Relaxed structures from a DFT study of Cl on Te's site in ZnTe (F-43m)

They can include metastable forms and reference structures, such as a clean host or a free molecule. Learned potentials proposed many of the starting structures, and made any amorphous part.

A periodic cell (ClTe26Zn27, charge +1), relaxed in r2SCAN+rVV10:
54
Lattice="9.1221 0 -9.1221 0 9.1221 -9.1221 9.1221 9.1221 0" pbc="T T T"
Zn 12.216 12.216 -18.222
Te 13.701 13.693 -16.678
Te 16.715 16.701 -16.684
Cl 10.796 10.761 -16.579
Zn 12.208 9.152 -15.161
Zn 9.13 12.228 -15.141
Te 10.646 7.626 -13.694
Te 7.628 10.637 -13.692
Te 13.699 10.684 -13.669
Te 10.691 13.694 -13.665
Te 16.743 13.701 -13.666
Te 13.701 16.744 -13.666
Zn 6.094 6.102 -12.151
Zn 9.133 9.133 -12.147
Zn 12.178 12.176 -12.117
Te 16.709 10.69 -10.66
Te 10.683 16.702 -10.652
Te 10.645 4.549 -10.617
Te 7.61 7.609 -10.635
Te 13.686 7.604 -10.635
Te 4.55 10.638 -10.614
Te 10.649 10.643 -10.634
Te 7.606 13.678 -10.639
Te 13.7 13.701 -10.625
Zn 6.065 3.055 -9.089
Zn 3.049 6.069 -9.084
Zn 9.13 6.101 -9.117
Zn 6.098 9.133 -9.113
Zn 12.161 9.127 -9.119
Zn 9.123 12.164 -9.121
Te 7.625 4.551 -7.604
Te 4.55 7.626 -7.601
Te 10.647 7.606 -7.598
Te 7.61 10.643 -7.596
Te 13.675 10.641 -7.601
Te 10.645 13.667 -7.599
Zn 6.071 0.035 -6.076
Zn 3.047 3.045 -6.075
Zn 0.04 6.07 -6.072
Zn 6.084 6.092 -6.069
Zn 12.178 6.13 -6.069
Zn 9.126 9.128 -6.084
Zn 6.128 12.177 -6.067
Te 4.563 4.557 -4.56
Te 7.609 7.604 -4.561
Te 10.644 10.641 -4.57
Zn 3.047 0.036 -3.052
Zn 0.036 3.058 -3.056
Zn 6.084 3.05 -3.036
Zn 3.056 6.091 -3.036
Zn 9.116 6.078 -3.046
Zn 6.077 9.116 -3.046
Zn 8.893 8.9 -0.23
Zn 6.077 6.077 -0.006

A periodic cell (ClTe63Zn64, charge -1), relaxed in r2SCAN+rVV10:
128
Lattice="-12.1628 0 12.1628 0 12.1628 12.1628 -12.1628 12.1628 0" pbc="T T T"
Zn -0.427 0.976 1.014
Zn -0.281 2.663 2.681
Zn -3.096 6.131 3.047
Zn -6.084 9.113 3.036
Zn -12.168 9.157 3.015
Te -10.639 10.729 4.495
Te -4.593 4.577 4.58
Te -7.63 7.617 4.562
Te -13.815 13.661 4.654
Zn -3.105 3.052 6.143
Zn -12.164 6.081 6.092
Zn -6.119 6.098 6.093
Zn -9.158 9.173 6.05
Zn -12.191 12.191 6.072
Te -7.628 4.56 7.617
Te -10.634 7.604 7.602
Te -4.564 7.603 7.604
Te -13.681 10.626 7.59
Te -7.606 10.643 7.598
Te -16.766 13.649 7.614
Te -10.645 13.681 7.596
Te -13.684 16.725 7.597
Zn -6.086 3.035 9.113
Zn -12.172 9.114 9.116
Zn -6.083 9.125 9.123
Zn -15.201 12.151 9.111
Zn -9.126 12.168 9.12
Zn -12.164 15.204 9.114
Zn -6.122 15.191 9.07
Zn -15.183 18.264 9.126
Zn -12.159 3.005 9.166
Zn -9.155 6.057 9.165
Te -13.678 7.579 10.63
Te -7.605 7.596 10.645
Te -16.714 10.607 10.614
Te -10.647 10.635 10.638
Te -4.564 10.641 10.644
Te -19.727 13.608 10.564
Te -13.683 13.677 10.636
Te -7.604 13.677 10.642
Te -16.716 16.724 10.63
Te -10.647 16.723 10.637
Te -13.667 19.783 10.637
Te -10.628 4.495 10.725
Zn -18.229 12.134 12.141
Zn -21.047 15.217 12.098
Zn -6.131 18.255 12.133
Zn -12.182 6.069 12.187
Zn -15.197 9.107 12.151
Zn -9.125 9.121 12.166
Zn -12.164 12.158 12.157
Zn -6.062 12.178 12.177
Zn -15.204 15.203 12.157
Zn -9.128 15.206 12.154
Zn -18.203 18.274 12.156
Zn -12.171 18.257 12.157
Zn -15.163 21.326 12.167
Cl -21.942 13.564 13.547
Te -19.733 10.56 13.617
Te -13.798 4.641 13.663
Te -16.761 7.608 13.653
Te -10.641 7.59 13.683
Te -13.681 10.632 13.678
Te -7.603 10.64 13.681
Te -16.718 13.663 13.668
Te -10.645 13.677 13.68
Te -4.531 13.685 13.688
Te -13.682 16.718 13.679
Te -7.61 16.72 13.685
Te -19.694 16.751 13.701
Te -16.694 19.78 13.68
Te -10.645 19.776 13.669
Te -13.673 22.85 13.695
Zn -12.161 9.112 15.203
Zn -6.13 9.067 15.194
Zn -21.07 12.114 15.202
Zn -15.2 12.157 15.202
Zn -9.129 12.155 15.205
Zn -18.196 15.201 15.21
Zn -12.166 15.202 15.202
Zn -6.07 15.195 15.195
Zn -21.369 18.14 15.207
Zn -15.181 18.258 15.205
Zn -9.14 18.255 15.191
Zn -15.25 24.248 15.265
Te -22.961 16.488 16.494
Te -13.681 7.592 16.726
Te -16.712 10.626 16.725
Te -10.647 10.634 16.725
Te -13.68 13.675 16.722
Te -7.611 13.68 16.723
Te -16.687 16.725 16.733
Te -10.647 16.722 16.725
Te -19.818 19.689 16.692
Te -13.661 19.776 16.726
Te -19.7 13.692 16.757
Te -16.805 22.743 16.751
Zn -21.368 15.209 18.146
Zn -24.298 18.115 18.116
Zn -18.264 18.224 18.227
Zn -21.308 21.229 18.226
Zn -15.216 21.272 18.239
Zn -15.18 9.125 18.261
Zn -6.139 12.131 18.262
Zn -18.202 12.152 18.272
Zn -12.169 12.155 18.258
Zn -15.179 15.2 18.263
Zn -9.138 15.192 18.253
Te -19.814 16.687 19.699
Te -22.849 19.702 19.704
Te -16.737 19.738 19.747
Te -13.664 10.63 19.787
Te -16.69 13.67 19.786
Te -10.642 13.664 19.778
Te -13.658 16.711 19.79
Te -19.816 22.754 19.76
Zn -21.307 18.228 21.231
Zn -15.154 12.164 21.331
Zn -15.216 18.231 21.274
Zn -24.23 21.314 21.316
Zn -18.265 21.259 21.264
Zn -21.376 24.207 21.321
Te -16.796 16.737 22.754
Te -19.812 19.753 22.763
Te -13.649 13.669 22.868
Te -22.942 22.911 22.91
Zn -15.23 15.252 24.247
Zn -21.376 21.322 24.205

A periodic cell (ClTe26Zn27, atomic moments summing to 0.5 μB), relaxed in r2SCAN+rVV10:
54
Lattice="9.1221 0 -9.1221 0 9.1221 -9.1221 9.1221 9.1221 0" pbc="T T T"
Cl 10.675 10.542 -16.836
Te 13.667 13.652 -16.742
Te 16.754 16.735 -16.726
Zn 6.096 9.131 -15.2
Zn 9.163 12.1 -15.245
Zn 12.174 15.198 -15.211
Te 10.642 7.614 -13.706
Te 7.627 10.639 -13.701
Te 13.677 10.645 -13.704
Te 10.645 13.657 -13.71
Te 16.728 13.68 -13.693
Te 13.697 16.704 -13.695
Zn 6.09 6.082 -12.163
Zn 3.067 9.128 -12.178
Zn 9.124 9.131 -12.166
Zn 6.093 12.14 -12.171
Zn 12.161 12.171 -12.169
Zn 9.136 15.199 -12.165
Te 7.607 13.673 -10.65
Te 10.651 4.543 -10.633
Te 7.61 7.59 -10.647
Te 13.688 7.592 -10.647
Te 4.56 10.632 -10.639
Te 10.65 10.633 -10.647
Te 16.739 10.646 -10.645
Te 13.688 13.668 -10.643
Te 10.669 16.72 -10.642
Zn 6.093 3.049 -9.114
Zn 3.052 6.072 -9.117
Zn 9.132 6.082 -9.126
Zn 6.098 9.133 -9.136
Zn 12.172 9.124 -9.125
Zn 3.02 12.111 -9.124
Zn 9.128 12.168 -9.131
Zn 6.098 15.206 -9.121
Te 7.633 4.535 -7.599
Te 4.562 7.607 -7.617
Te 10.649 7.593 -7.603
Te 7.612 10.634 -7.604
Te 13.691 10.631 -7.604
Te 10.65 13.667 -7.603
Zn 3.056 3.043 -6.079
Zn 0.014 6.08 -6.089
Zn 6.084 6.076 -6.094
Zn 3.046 9.113 -6.102
Zn 9.129 9.122 -6.083
Zn 6.09 12.175 -6.099
Te 4.571 4.551 -4.562
Te 7.605 7.586 -4.564
Te 10.65 10.631 -4.564
Zn 0.018 3.057 -3.054
Zn 3.042 6.087 -3.058
Zn 6.084 9.114 -3.05
Zn 9.132 9.109 -0.03

A periodic cell (ClTe26Zn27, charge +1), relaxed in HSE06:
54
Lattice="9.1221 0 -9.1221 0 9.1221 -9.1221 9.1221 9.1221 0" pbc="T T T"
Cl 10.777 10.466 -16.881
Te 13.673 13.644 -16.728
Te 16.763 16.735 -16.734
Te 10.643 7.606 -13.722
Te 7.588 10.6 -13.673
Te 13.675 10.632 -13.717
Te 10.693 13.695 -13.662
Te 16.733 13.668 -13.697
Te 13.705 16.704 -13.709
Zn 9.16 9.118 -12.155
Zn 15.22 15.196 -12.179
Zn 12.178 12.128 -12.148
Te 7.624 7.582 -10.666
Te 4.563 10.592 -10.65
Te 13.704 13.66 -10.664
Te 10.64 4.521 -10.638
Te 13.686 7.59 -10.649
Te 10.649 10.633 -10.639
Te 16.761 10.628 -10.632
Te 7.604 13.672 -10.649
Te 10.681 16.714 -10.646
Zn 3.09 12.15 -9.176
Zn 9.155 6.096 -9.136
Zn 0.049 9.102 -9.145
Zn 6.124 9.111 -9.134
Zn 12.168 9.114 -9.129
Zn 15.191 12.124 -9.139
Zn 9.123 12.162 -9.125
Zn 12.172 15.162 -9.138
Te 7.582 4.568 -7.654
Te 4.561 7.589 -7.647
Te 10.646 7.597 -7.608
Te 7.61 10.63 -7.61
Te 13.676 10.632 -7.611
Te 10.648 13.666 -7.611
Zn 3.043 3.04 -6.083
Zn 6.067 6.097 -6.086
Zn 12.178 6.097 -6.115
Zn 3.086 9.077 -6.101
Zn 9.127 9.123 -6.087
Zn 15.197 9.117 -6.122
Zn 6.101 12.156 -6.091
Zn 9.13 15.186 -6.097
Zn 8.861 3.317 -5.817
Te 4.564 4.551 -4.567
Te 7.608 7.588 -4.572
Te 10.647 10.629 -4.573
Zn 12.173 9.107 -3.085
Zn 9.127 12.152 -3.062
Zn 6.066 3.04 -3.027
Zn 3.047 6.08 -3.047
Zn 9.121 6.099 -3.025
Zn 6.09 9.107 -3.046
Zn 6.09 6.083 -0.009

A periodic cell (ClTe26Zn27, net moment 1 μB), relaxed in HSE06:
54
Lattice="9.1221 0 -9.1221 0 9.1221 -9.1221 9.1221 9.1221 0" pbc="T T T"
Cl 10.643 10.506 -16.755
Te 13.668 13.663 -16.734
Te 16.739 16.722 -16.722
Zn 6.092 9.129 -15.203
Zn 9.142 12.135 -15.229
Te 10.636 7.604 -13.701
Te 7.624 10.638 -13.703
Te 13.673 10.637 -13.709
Te 10.649 13.668 -13.709
Te 16.732 13.666 -13.691
Te 13.694 16.714 -13.694
Zn 6.094 6.081 -12.172
Zn 3.06 9.125 -12.174
Zn 9.124 9.129 -12.167
Zn 6.086 12.147 -12.174
Zn 12.163 12.167 -12.177
Te 7.612 7.593 -10.652
Te 13.685 7.592 -10.651
Te 10.65 10.636 -10.653
Te 7.604 13.673 -10.657
Te 13.698 13.665 -10.658
Te 10.651 4.542 -10.629
Te 4.558 10.634 -10.637
Te 16.747 10.633 -10.636
Te 10.663 16.719 -10.646
Zn 6.099 3.044 -9.121
Zn 9.132 6.085 -9.128
Zn 0.024 9.101 -9.121
Zn 6.098 9.127 -9.137
Zn 12.172 9.127 -9.129
Zn 3.027 12.119 -9.112
Zn 9.127 12.165 -9.135
Zn 6.09 15.2 -9.131
Zn 12.177 15.187 -9.135
Te 7.628 4.546 -7.61
Te 4.56 7.603 -7.627
Te 10.651 7.599 -7.611
Te 7.611 10.635 -7.61
Te 13.695 10.635 -7.611
Te 10.653 13.669 -7.612
Zn 3.056 3.04 -6.086
Zn 6.081 6.078 -6.096
Zn 12.171 6.085 -6.089
Zn 3.037 9.1 -6.106
Zn 9.132 9.124 -6.088
Zn 6.085 12.167 -6.097
Zn 9.132 15.19 -6.09
Te 4.57 4.554 -4.567
Te 7.606 7.592 -4.576
Te 10.653 10.634 -4.569
Zn 3.041 6.077 -3.053
Zn 0.019 3.042 -3.043
Zn 9.127 6.08 -3.049
Zn 6.088 9.113 -3.049

A periodic cell (ClTe26Zn27, charge -1), relaxed in HSE06:
54
Lattice="9.1221 0 -9.1221 0 9.1221 -9.1221 9.1221 9.1221 0" pbc="T T T"
Cl 10.829 10.526 -17.561
Te 13.641 13.679 -16.778
Te 16.783 16.828 -16.749
Zn 9.15 6.14 -15.218
Zn 9.44 11.865 -14.936
Zn 11.104 10.156 -14.811
Te 13.62 10.634 -13.788
Te 16.713 13.702 -13.754
Te 10.629 7.686 -13.724
Te 13.733 16.711 -13.704
Te 10.694 13.792 -13.587
Te 7.52 10.65 -13.543
Zn 3.076 9.116 -12.184
Zn 12.274 12.22 -12.167
Zn 6.117 6.08 -12.149
Zn 9.077 9.07 -12.108
Te 10.643 4.614 -10.748
Te 13.691 7.637 -10.662
Te 10.653 10.678 -10.684
Te 16.701 10.658 -10.743
Te 7.622 7.531 -10.558
Te 4.631 10.576 -10.649
Te 7.605 13.73 -10.621
Te 13.775 13.676 -10.579
Te 10.738 16.676 -10.64
Zn 6.21 3.069 -9.059
Zn 15.218 6.151 -9.105
Zn 12.167 9.18 -9.148
Zn 9.154 12.198 -9.13
Zn 9.152 5.997 -9.05
Zn 3.204 6.138 -9.029
Zn 6.069 9.018 -9.021
Te 10.668 7.619 -7.622
Te 7.619 10.656 -7.627
Te 13.711 10.662 -7.608
Te 10.674 13.717 -7.61
Te 7.858 4.341 -7.457
Te 4.555 7.652 -7.435
Zn 6.185 6.019 -6.214
Zn 6.112 0.062 -6.055
Zn 3.069 3.08 -6.084
Zn 12.168 6.104 -6.082
Zn 9.129 9.139 -6.095
Zn 6.048 12.164 -6.118
Te 4.596 4.599 -4.583
Te 7.611 7.593 -4.593
Te 10.677 10.637 -4.581
Zn 3.057 6.178 -3.129
Zn 6.033 9.143 -3.15
Zn 9.122 12.188 -3.117
Zn 6.038 3.096 -2.987
Zn 9.13 6.154 -3.014
Zn 3.111 3.099 -0.241
Zn 9.133 9.111 -0.212

A periodic cell (ClTe26Zn27, net moment 1 μB), relaxed in HSE06:
54
Lattice="9.1221 0 -9.1221 0 9.1221 -9.1221 9.1221 9.1221 0" pbc="T T T"
Zn 18.24 18.222 -18.222
Zn 12.064 12.062 -18.148
Te 13.672 13.683 -16.759
Te 16.726 16.719 -16.719
Cl 10.431 10.356 -16.533
Zn 15.197 12.2 -15.233
Te 10.639 7.601 -13.689
Te 7.616 10.633 -13.701
Te 13.67 10.652 -13.714
Te 10.661 13.679 -13.706
Te 16.725 13.676 -13.684
Te 13.685 16.727 -13.684
Zn 9.156 3.079 -12.152
Zn 6.092 6.095 -12.172
Zn 9.13 9.133 -12.161
Zn 12.164 12.168 -12.166
Te 13.694 7.608 -10.655
Te 7.616 13.69 -10.665
Te 10.677 4.565 -10.632
Te 7.605 7.606 -10.648
Te 10.646 10.644 -10.647
Te 4.563 10.68 -10.638
Te 16.758 10.651 -10.625
Te 13.687 13.68 -10.648
Te 10.667 16.753 -10.631
Zn 6.088 9.161 -9.152
Zn 6.085 3.046 -9.122
Zn 3.043 6.083 -9.123
Zn 9.149 6.098 -9.148
Zn 12.171 9.129 -9.129
Zn 9.121 12.178 -9.13
Te 7.626 4.556 -7.622
Te 4.55 7.631 -7.627
Te 10.649 7.607 -7.607
Te 7.606 10.649 -7.606
Te 13.686 10.644 -7.606
Te 10.646 13.682 -7.606
Zn 6.079 0.007 -6.087
Zn 3.049 3.055 -6.078
Zn 0.001 6.081 -6.081
Zn 6.088 6.106 -6.104
Zn 12.191 6.095 -6.107
Zn 3.032 9.096 -6.07
Zn 9.133 9.142 -6.09
Zn 9.083 3.073 -6.043
Te 4.582 4.57 -4.579
Te 7.611 7.608 -4.572
Te 10.647 10.647 -4.564
Zn 6.092 3.038 -3.054
Zn 3.051 6.088 -3.052
Zn 3.076 0.041 -3.038
Zn 9.141 6.108 -3.044
Zn 6.095 9.138 -3.047
Zn 6.091 6.086 -0.011

A periodic cell (ClTe26Zn27, charge +1), relaxed in DD-RSH-CAM:
54
Lattice="9.1221 0 -9.1221 0 9.1221 -9.1221 9.1221 9.1221 0" pbc="T T T"
Cl 10.758 10.49 -16.858
Te 13.668 13.639 -16.731
Te 16.769 16.741 -16.738
Te 10.646 7.612 -13.727
Te 7.594 10.594 -13.679
Te 13.67 10.63 -13.723
Te 10.701 13.69 -13.668
Te 16.733 13.669 -13.697
Te 13.706 16.704 -13.71
Zn 9.162 9.116 -12.155
Zn 6.067 12.155 -12.15
Zn 15.22 15.196 -12.18
Zn 12.181 12.124 -12.148
Zn 9.127 15.219 -12.149
Te 7.625 7.582 -10.666
Te 13.687 7.589 -10.65
Te 7.603 13.674 -10.65
Te 13.705 13.66 -10.665
Te 10.642 4.515 -10.632
Te 4.557 10.593 -10.645
Te 10.648 10.634 -10.637
Te 16.767 10.624 -10.627
Te 10.679 16.721 -10.641
Zn 3.071 12.134 -9.158
Zn 9.158 6.096 -9.138
Zn 0.064 9.12 -9.127
Zn 6.125 9.111 -9.134
Zn 12.169 9.113 -9.129
Zn 15.191 12.121 -9.142
Zn 9.122 12.163 -9.125
Zn 6.089 15.204 -9.126
Zn 12.171 15.161 -9.138
Te 7.587 4.563 -7.661
Te 4.556 7.595 -7.647
Te 10.646 7.599 -7.607
Te 7.609 10.632 -7.609
Te 13.674 10.633 -7.61
Te 10.648 13.667 -7.61
Zn 3.043 3.041 -6.082
Zn 6.068 6.095 -6.093
Zn 12.179 6.097 -6.118
Zn 3.068 9.095 -6.116
Zn 9.126 9.122 -6.086
Zn 15.197 9.114 -6.125
Zn 6.099 12.155 -6.091
Zn 9.13 15.187 -6.097
Zn 8.884 3.294 -5.84
Te 4.566 4.553 -4.566
Te 7.607 7.587 -4.571
Te 10.647 10.63 -4.572
Zn 12.172 9.106 -3.086
Zn 9.126 12.151 -3.061
Zn 3.041 6.079 -3.047
Zn 6.09 9.112 -3.046

A periodic cell (ClTe26Zn27, net moment 1 μB), relaxed in DD-RSH-CAM:
54
Lattice="9.1221 0 -9.1221 0 9.1221 -9.1221 9.1221 9.1221 0" pbc="T T T"
Zn 12.124 12.1 -18.209
Cl 10.644 10.484 -16.756
Te 13.668 13.658 -16.745
Te 16.747 16.729 -16.727
Zn 9.171 12.109 -15.256
Zn 6.094 9.13 -15.204
Zn 12.171 15.198 -15.214
Te 10.643 7.611 -13.709
Te 7.631 10.649 -13.711
Te 13.671 10.632 -13.713
Te 10.639 13.663 -13.712
Te 16.731 13.665 -13.691
Te 13.692 16.714 -13.694
Zn 6.093 6.079 -12.172
Zn 3.06 9.128 -12.17
Zn 9.125 9.131 -12.171
Zn 6.085 12.14 -12.172
Zn 12.163 12.166 -12.181
Zn 9.132 15.203 -12.168
Te 7.613 7.593 -10.651
Te 13.688 7.591 -10.654
Te 10.652 10.638 -10.653
Te 7.602 13.676 -10.656
Te 13.697 13.665 -10.656
Te 10.661 4.537 -10.628
Te 4.548 10.646 -10.629
Te 16.752 10.63 -10.635
Te 10.658 16.728 -10.64
Zn 6.102 3.043 -9.121
Zn 9.135 6.078 -9.127
Zn 0.029 9.113 -9.114
Zn 6.093 9.13 -9.137
Zn 12.174 9.124 -9.131
Zn 9.125 12.166 -9.136
Zn 6.091 15.202 -9.125
Zn 12.176 15.191 -9.135
Te 7.631 4.541 -7.599
Te 4.553 7.611 -7.621
Te 10.651 7.598 -7.609
Te 7.608 10.638 -7.61
Te 13.695 10.637 -7.611
Te 10.652 13.671 -7.612
Zn 3.055 3.041 -6.084
Zn 6.08 6.08 -6.101
Zn 3.028 9.117 -6.114
Zn 9.13 9.124 -6.087
Zn 6.081 12.166 -6.098
Zn 9.131 15.192 -6.089
Te 4.571 4.556 -4.566
Te 7.606 7.593 -4.573
Te 10.652 10.635 -4.566
Zn 3.037 6.079 -3.054
Zn 0.02 3.043 -3.04
Zn 6.089 9.118 -3.049

A periodic cell (ClTe26Zn27, charge -1), relaxed in DD-RSH-CAM:
54
Lattice="9.1221 0 -9.1221 0 9.1221 -9.1221 9.1221 9.1221 0" pbc="T T T"
Cl 10.841 10.516 -17.572
Te 13.634 13.677 -16.771
Te 16.79 16.842 -16.738
Zn 9.154 6.135 -15.222
Zn 9.455 11.852 -14.965
Zn 11.135 10.118 -14.857
Te 13.621 10.624 -13.794
Te 16.71 13.705 -13.758
Te 10.634 7.681 -13.726
Te 13.734 16.708 -13.704
Te 10.688 13.787 -13.59
Te 7.53 10.658 -13.547
Zn 3.077 9.111 -12.179
Zn 12.282 12.226 -12.175
Zn 6.118 6.079 -12.145
Zn 9.071 9.065 -12.114
Te 10.642 4.617 -10.751
Te 13.693 7.636 -10.656
Te 10.656 10.678 -10.708
Te 16.699 10.659 -10.742
Te 4.636 10.579 -10.648
Te 7.6 13.735 -10.61
Te 13.775 13.685 -10.565
Te 10.737 16.668 -10.637
Te 7.614 7.528 -10.543
Zn 12.161 9.186 -9.156
Zn 6.214 3.071 -9.053
Zn 15.218 6.155 -9.087
Zn 9.159 12.191 -9.144
Zn 9.15 5.991 -9.046
Zn 3.207 6.151 -9.013
Zn 6.055 9.019 -9.011
Te 10.666 7.624 -7.626
Te 7.625 10.658 -7.635
Te 13.707 10.664 -7.612
Te 10.672 13.71 -7.618
Te 7.858 4.344 -7.447
Te 4.523 7.691 -7.402
Zn 6.172 6.029 -6.225
Zn 3.066 3.078 -6.082
Zn 12.159 6.104 -6.079
Zn 9.128 9.14 -6.095
Zn 6.052 12.156 -6.121
Zn 6.111 0.07 -6.048
Te 4.6 4.598 -4.585
Te 7.609 7.59 -4.597
Te 10.679 10.636 -4.576
Zn 6.032 9.137 -3.15
Zn 3.063 6.175 -3.13
Zn 9.12 12.188 -3.119
Zn 6.042 3.102 -2.985
Zn 9.123 6.151 -3.012
Zn 3.104 3.096 -0.231
Zn 9.139 9.12 -0.202

A periodic cell (ClTe26Zn27, net moment 1 μB), relaxed in DD-RSH-CAM:
54
Lattice="9.1221 0 -9.1221 0 9.1221 -9.1221 9.1221 9.1221 0" pbc="T T T"
Zn 9.125 9.112 -18.213
Zn 12.041 12.043 -18.125
Te 13.664 13.669 -16.77
Te 16.723 16.714 -16.722
Cl 10.429 10.359 -16.526
Zn 12.145 9.107 -15.203
Zn 15.193 12.199 -15.235
Te 10.638 7.598 -13.688
Te 7.62 10.633 -13.702
Te 13.67 10.653 -13.718
Te 10.665 13.683 -13.711
Te 16.723 13.669 -13.681
Te 13.681 16.727 -13.684
Zn 6.092 6.094 -12.173
Zn 9.13 9.13 -12.157
Zn 12.167 12.169 -12.166
Zn 9.157 3.077 -12.148
Te 13.697 7.613 -10.659
Te 7.614 13.692 -10.664
Te 13.693 13.685 -10.651
Te 10.691 4.551 -10.625
Te 7.604 7.605 -10.643
Te 10.649 10.646 -10.643
Te 4.548 10.7 -10.626
Te 16.761 10.651 -10.626
Te 10.665 16.76 -10.63
Zn 9.158 6.092 -9.153
Zn 6.083 9.167 -9.156
Zn 6.087 3.045 -9.124
Zn 3.045 6.084 -9.126
Zn 12.172 9.126 -9.129
Zn 9.12 12.178 -9.13
Te 7.631 4.562 -7.627
Te 4.553 7.638 -7.629
Te 10.646 7.609 -7.605
Te 13.684 10.646 -7.608
Te 7.602 10.652 -7.608
Te 10.647 13.683 -7.607
Zn 3.05 3.055 -6.077
Zn 9.104 3.059 -6.065
Zn 6.085 6.104 -6.106
Zn 12.195 6.09 -6.114
Zn 9.134 9.147 -6.088
Zn 15.199 9.127 -6.088
Zn 9.12 15.196 -6.079
Te 4.58 4.572 -4.575
Te 7.612 7.611 -4.574
Te 10.651 10.653 -4.558
Zn 6.091 3.037 -3.053
Zn 3.077 0.044 -3.034
Zn 3.051 6.085 -3.047
Zn 9.144 6.106 -3.043
Zn 6.095 9.143 -3.049
Zn 6.084 6.081 -0.013

A periodic cell (ClTe26Zn27, net moment 1 μB), relaxed in DD-RSH-CAM:
54
Lattice="9.1221 0 -9.1221 0 9.1221 -9.1221 9.1221 9.1221 0" pbc="T T T"
Cl 10.426 10.821 -16.996
Te 13.669 13.646 -16.721
Te 16.768 16.745 -16.707
Zn 12.041 9.237 -15.312
Zn 9.153 6.091 -15.172
Zn 6.088 9.126 -15.196
Zn 15.2 12.145 -15.18
Zn 12.169 15.199 -15.201
Te 10.667 7.62 -13.684
Te 7.637 10.62 -13.685
Te 13.674 10.618 -13.689
Te 10.659 13.655 -13.683
Te 16.722 13.681 -13.687
Te 13.689 16.714 -13.68
Zn 6.09 6.078 -12.153
Zn 3.051 9.126 -12.16
Zn 12.188 12.141 -12.152
Zn 9.147 9.101 -12.146
Zn 6.093 12.131 -12.143
Zn 9.142 15.201 -12.136
Te 16.711 10.65 -10.661
Te 10.642 4.558 -10.645
Te 7.606 7.589 -10.632
Te 13.691 7.58 -10.627
Te 4.553 10.622 -10.604
Te 10.65 10.634 -10.629
Te 7.608 13.668 -10.631
Te 13.686 13.68 -10.637
Te 10.668 16.735 -10.605
Zn 9.118 0.03 -9.141
Zn 6.079 3.042 -9.116
Zn 12.135 3.033 -9.134
Zn 3.074 6.085 -9.085
Zn 9.133 6.083 -9.116
Zn 6.091 9.101 -9.094
Zn 12.173 9.116 -9.116
Zn 9.132 12.16 -9.105
Zn 6.102 15.201 -9.098
Te 7.615 4.546 -7.603
Te 4.554 7.623 -7.568
Te 10.648 7.593 -7.594
Te 7.608 10.634 -7.59
Te 13.689 10.636 -7.595
Te 10.651 13.676 -7.59
Zn 3.053 3.045 -6.066
Zn 9.112 3.046 -6.074
Zn 6.081 6.073 -6.082
Zn 9.125 9.117 -6.069
Te 7.619 7.574 -4.554
Te 10.648 10.635 -4.555
Te 4.585 4.536 -4.542
Zn 0.004 3.05 -3.049
Zn 3.049 6.08 -3.049
Zn 6.079 9.097 -3.047
